Relaxed structures: Ir3Ni5Si8

One point defect at a time was put into Ir3Ni5Si8: Si vacancy (site 5 of 6); Ni vacancy (next to 2 Ir, 2 Ni and 6 Si); Ir vacancy (6-fold site). The perfect cell has 32 atoms. Its lattice was held, and the atoms relaxed.

Ir3Ni5Si8 (Cm), relaxed in r2SCAN+rVV10:
{"group": "Cm", "cell": {"a": 11.677, "b": 6.705, "c": 5.234, "beta": 90.04}, "sites": [["Ir", "2a", 0.03, 0, 0.9995], ["Ir", "4b", 0.2792, 0.2685, 0.5047], ["Ni", "2a", 0.0254, 0.5, 0.988], ["Ni", "2a", 0.4708, 0, 0.4958], ["Ni", "2a", 0.4779, 0.5, 0.4995], ["Ni", "4b", 0.2221, 0.2503, 0.0041], ["Si", "2a", 0.1533, 0.5, 0.3045], ["Si", "2a", 0.1683, 0, 0.3308], ["Si", "2a", 0.3338, 0, 0.8107], ["Si", "2a", 0.338, 0.5, 0.8341], ["Si", "4b", 0.0846, 0.2555, 0.6801], ["Si", "4b", 0.4155, 0.2423, 0.1796]]}

A neutral Si vacancy (site 5 of 6) in Ir3Ni5Si8 (Cm), 32-atom cell, relaxed in r2SCAN:
31
Lattice="0 -6.7244 0 5.851 3.3622 0.0021 0.0039 0 10.4859" pbc="T T T"
Ni 0.344 -3.362 0.003
Ir 0.309 0 0.036
Si 3.935 -3.362 0.91
Si 3.933 0 0.978
Si 0.983 -5.004 1.684
Si 0.983 -1.72 1.684
Ni 5.586 -3.362 2.64
Ir 3.251 -1.762 2.616
Ir 3.251 1.762 2.616
Ni 5.513 0 2.667
Si 1.805 -3.362 3.629
Si 1.937 0 3.606
Si 4.814 -1.678 4.382
Si 4.814 1.678 4.382
Ni 2.617 -4.994 5.208
Ni 2.617 -1.73 5.208
Ir 0.293 0 5.249
Ni 0.33 -3.362 5.288
Si 3.955 0 6.12
Si 0.992 -5.003 6.89
Si 0.992 -1.721 6.89
Ir 3.233 -1.585 7.833
Ir 3.233 1.585 7.833
Ni 5.642 -3.362 7.876
Ni 5.556 0 7.863
Si 1.937 -3.362 8.763
Si 1.914 0 8.844
Si 4.864 -1.618 9.522
Si 4.864 1.618 9.522
Ni 2.611 -5.009 10.48
Ni 2.611 -1.716 10.48

A neutral Si vacancy (site 5 of 6) in Ir3Ni5Si8 (Cm), 32-atom cell, relaxed in PBEsol:
31
Lattice="0 -6.6916 0 5.8245 3.3458 0.0008 0.0015 0 10.4875" pbc="T T T"
Ni 0.328 -3.346 0.026
Ir 0.353 0 0.029
Si 3.947 -3.346 0.889
Si 3.89 0 0.986
Si 0.972 -4.974 1.684
Si 0.972 -1.718 1.684
Ni 5.568 -3.346 2.645
Ir 3.247 -1.787 2.608
Ir 3.247 1.787 2.608
Ni 5.458 0 2.682
Si 1.769 -3.346 3.64
Si 1.965 0 3.606
Si 4.794 -1.682 4.386
Si 4.794 1.682 4.386
Ni 2.596 -4.932 5.208
Ni 2.596 -1.76 5.208
Ni 0.309 -3.346 5.303
Ir 0.328 0 5.258
Si 3.883 0 6.14
Si 0.976 -4.971 6.893
Si 0.976 -1.721 6.893
Ir 3.233 -1.67 7.811
Ir 3.233 1.67 7.811
Ni 5.62 -3.346 7.882
Ni 5.492 0 7.866
Si 1.87 -3.346 8.806
Si 1.969 0 8.817
Si 4.853 -1.624 9.508
Si 4.853 1.624 9.508
Ni 2.593 -4.978 10.469
Ni 2.593 -1.714 10.469

A neutral Si vacancy (site 5 of 6) in Ir3Ni5Si8 (Cm), 32-atom cell, relaxed in r2SCAN+rVV10:
31
Lattice="0 -6.7054 0 5.8385 3.3527 0.0018 0.0034 0 10.4679" pbc="T T T"
Ni 0.343 -3.353 0.009
Ir 0.319 0 0.035
Si 3.933 -3.353 0.902
Si 3.921 0 0.975
Si 0.98 -4.989 1.683
Si 0.98 -1.716 1.683
Ni 5.575 -3.353 2.637
Ir 3.248 -1.762 2.609
Ir 3.248 1.762 2.609
Ni 5.495 0 2.665
Si 1.796 -3.353 3.624
Si 1.938 0 3.6
Si 4.802 -1.675 4.378
Si 4.802 1.675 4.378
Ni 2.61 -4.969 5.2
Ni 2.61 -1.737 5.2
Ir 0.297 0 5.243
Ni 0.327 -3.353 5.281
Si 3.937 0 6.11
Si 0.987 -4.988 6.88
Si 0.987 -1.717 6.88
Ir 3.231 -1.598 7.813
Ni 5.537 0 7.849
Ir 3.231 1.598 7.813
Ni 5.625 -3.353 7.863
Si 1.922 -3.353 8.755
Si 1.92 0 8.82
Si 4.855 -1.615 9.504
Si 4.855 1.615 9.504
Ni 2.603 -4.993 10.459
Ni 2.603 -1.712 10.459

A neutral Ni vacancy (next to 2 Ir, 2 Ni and 6 Si) in Ir3Ni5Si8 (Cm), 32-atom cell, relaxed in r2SCAN:
31
Lattice="0 -6.7244 0 5.851 3.3622 0.0021 0.0039 0 10.4859" pbc="T T T"
Ni 0.243 -3.362 0.085
Si 3.973 -3.362 0.85
Si 3.898 0 0.995
Si 0.997 -5.012 1.674
Si 0.997 -1.712 1.674
Ni 5.605 -3.362 2.618
Ir 3.269 -1.815 2.594
Ni 5.521 0 2.648
Ir 3.269 1.815 2.594
Si 1.986 0 3.512
Si 1.813 -3.362 3.671
Si 4.858 -1.629 4.31
Si 4.858 1.629 4.31
Ni 2.619 -5.078 5.226
Ni 2.619 -1.646 5.226
Ir 0.354 0 5.234
Ni 0.273 -3.362 5.309
Si 3.955 -3.362 6.092
Si 3.993 0 6.421
Si 0.961 -4.968 6.892
Si 0.961 -1.756 6.892
Ir 3.245 -4.857 7.844
Ir 3.245 -1.867 7.844
Ni 5.61 -3.362 7.855
Si 2.012 0 8.735
Si 1.686 -3.362 8.906
Si 4.89 -1.629 9.49
Si 4.89 1.629 9.49
Ni 2.608 -5.043 10.466
Ni 2.608 -1.681 10.466
Ir 0.368 0 10.477

A neutral Ni vacancy (next to 2 Ir, 2 Ni and 6 Si) in Ir3Ni5Si8 (Cm), 32-atom cell, relaxed in PBEsol:
31
Lattice="0 -6.6916 0 5.8245 3.3458 0.0008 0.0015 0 10.4875" pbc="T T T"
Ni 0.245 -3.346 0.105
Si 3.957 -3.346 0.83
Si 3.862 0 0.998
Si 0.984 -4.985 1.676
Si 0.984 -1.707 1.676
Ni 5.573 -3.346 2.625
Ir 3.261 -1.823 2.584
Ir 3.261 1.823 2.584
Ni 5.478 0 2.656
Si 1.993 0 3.516
Si 1.804 -3.346 3.69
Si 4.844 -1.623 4.301
Si 4.844 1.623 4.301
Ni 2.596 -5.062 5.224
Ni 2.596 -1.63 5.224
Ir 0.364 0 5.243
Ni 0.275 -3.346 5.317
Si 3.932 -3.346 6.079
Si 3.973 0 6.429
Si 0.937 -4.932 6.904
Si 0.937 -1.76 6.904
Ir 3.234 -4.823 7.839
Ir 3.234 -1.868 7.839
Ni 5.575 -3.346 7.861
Si 2.013 0 8.738
Si 1.673 -3.346 8.921
Si 4.887 -1.61 9.47
Si 4.887 1.61 9.47
Ni 2.582 -5.017 10.458
Ni 2.582 -1.675 10.458
Ir 0.377 0 10.482

A neutral Ni vacancy (next to 2 Ir, 2 Ni and 6 Si) in Ir3Ni5Si8 (Cm), 32-atom cell, relaxed in r2SCAN+rVV10:
31
Lattice="0 -6.7054 0 5.8385 3.3527 0.0018 0.0034 0 10.4679" pbc="T T T"
Ni 0.245 -3.353 0.09
Si 3.967 -3.353 0.843
Si 3.886 0 0.991
Si 0.994 -4.997 1.674
Si 0.994 -1.708 1.674
Ni 5.592 -3.353 2.616
Ir 3.265 -1.814 2.587
Ni 5.504 0 2.645
Ir 3.265 1.814 2.587
Si 1.985 0 3.505
Si 1.808 -3.353 3.666
Si 4.848 -1.624 4.303
Si 4.848 1.624 4.303
Ni 2.61 -5.064 5.217
Ni 2.61 -1.641 5.217
Ir 0.357 0 5.227
Ni 0.275 -3.353 5.3
Si 3.946 -3.353 6.076
Si 3.985 0 6.409
Si 0.954 -4.949 6.885
Si 0.954 -1.756 6.885
Ir 3.24 -4.841 7.829
Ni 5.596 -3.353 7.843
Ir 3.24 -1.865 7.829
Si 2.009 0 8.718
Si 1.675 -3.353 8.889
Si 4.883 -1.621 9.471
Si 4.883 1.621 9.471
Ni 2.6 -5.026 10.446
Ni 2.6 -1.68 10.446
Ir 0.371 0 10.46

A neutral Ir vacancy (6-fold site) in Ir3Ni5Si8 (Cm), 32-atom cell, relaxed in r2SCAN:
31
Lattice="0 -6.7244 0 5.851 3.3622 0.0021 0.0039 0 10.4859" pbc="T T T"
Ni 0.309 -3.28 0.017
Si 3.951 -3.392 0.861
Si 3.924 0.008 0.976
Si 0.978 -5.023 1.631
Si 0.989 -1.717 1.679
Ni 5.581 -3.359 2.627
Ir 3.253 -1.804 2.604
Ni 5.513 -0.019 2.647
Ir 3.258 1.785 2.595
Si 1.943 -0.002 3.516
Si 1.795 -3.38 3.632
Si 4.826 1.636 4.337
Si 4.837 -1.658 4.35
Ni 2.594 -1.711 5.236
Ni 2.633 -5.042 5.257
Ni 0.308 -3.35 5.314
Ir 0.338 -0.028 5.263
Si 3.902 -3.394 6.24
Si 3.933 0.01 6.234
Si 1.13 -5.051 6.927
Si 0.955 -1.699 6.969
Ni 5.541 -3.32 7.884
Ir 3.236 -1.681 7.858
Ni 5.575 -0.062 7.884
Si 1.964 0.15 8.763
Si 1.926 -3.448 8.868
Si 4.773 1.633 9.358
Si 4.868 -1.618 9.567
Ni 2.615 -5.053 10.417
Ni 2.626 -1.685 10.473
Ir 0.332 -0.061 10.477

A neutral Ir vacancy (6-fold site) in Ir3Ni5Si8 (Cm), 32-atom cell, relaxed in PBEsol:
31
Lattice="0 -6.6916 0 5.8245 3.3458 0.0008 0.0015 0 10.4875" pbc="T T T"
Ni 0.309 -3.226 0.012
Si 3.936 -3.378 0.846
Si 3.892 0.007 0.982
Si 0.953 -4.989 1.614
Si 0.982 -1.716 1.689
Ni 5.553 -3.341 2.632
Ir 3.251 -1.816 2.598
Ir 3.242 1.795 2.586
Ni 5.467 -0.023 2.659
Si 1.952 -0.004 3.518
Si 1.776 -3.363 3.651
Si 4.813 1.63 4.316
Si 4.828 -1.653 4.353
Ni 2.61 -5.019 5.242
Ni 2.58 -1.707 5.235
Ni 0.309 -3.321 5.337
Ir 0.352 -0.04 5.271
Si 3.881 -3.395 6.249
Si 3.897 0.025 6.244
Si 1.117 -5.021 6.92
Si 0.95 -1.693 6.981
Ni 5.511 -3.288 7.89
Ir 3.233 -1.678 7.857
Ni 5.538 -0.075 7.887
Si 1.974 0.153 8.765
Si 1.925 -3.435 8.873
Si 4.727 1.631 9.317
Si 4.866 -1.606 9.574
Ni 2.587 -5.032 10.421
Ni 2.607 -1.676 10.465
Ir 0.34 -0.086 10.478

A neutral Ir vacancy (6-fold site) in Ir3Ni5Si8 (Cm), 32-atom cell, relaxed in r2SCAN+rVV10:
31
Lattice="0 -6.7054 0 5.8385 3.3527 0.0018 0.0034 0 10.4679" pbc="T T T"
Ni 0.31 -3.26 0.016
Si 3.944 -3.383 0.853
Si 3.914 0.008 0.974
Si 0.971 -5.006 1.626
Si 0.987 -1.714 1.681
Ni 5.569 -3.35 2.623
Ir 3.25 -1.805 2.598
Ni 5.496 -0.02 2.645
Ir 3.252 1.785 2.588
Si 1.942 -0.002 3.508
Si 1.788 -3.37 3.629
Si 4.828 -1.653 4.345
Si 4.817 1.631 4.327
Ni 2.624 -5.028 5.245
Ni 2.588 -1.707 5.226
Ni 0.31 -3.339 5.309
Ir 0.341 -0.03 5.255
Si 3.893 -3.389 6.23
Si 3.921 0.014 6.224
Si 1.127 -5.035 6.915
Si 0.953 -1.695 6.961
Ir 3.232 -1.678 7.844
Ni 5.528 -3.308 7.872
Ni 5.559 -0.065 7.871
Si 1.964 0.151 8.747
Si 1.922 -3.441 8.852
Si 4.755 1.629 9.331
Si 4.862 -1.611 9.554
Ni 2.605 -5.04 10.4
Ni 2.619 -1.68 10.453
Ir 0.334 -0.067 10.459
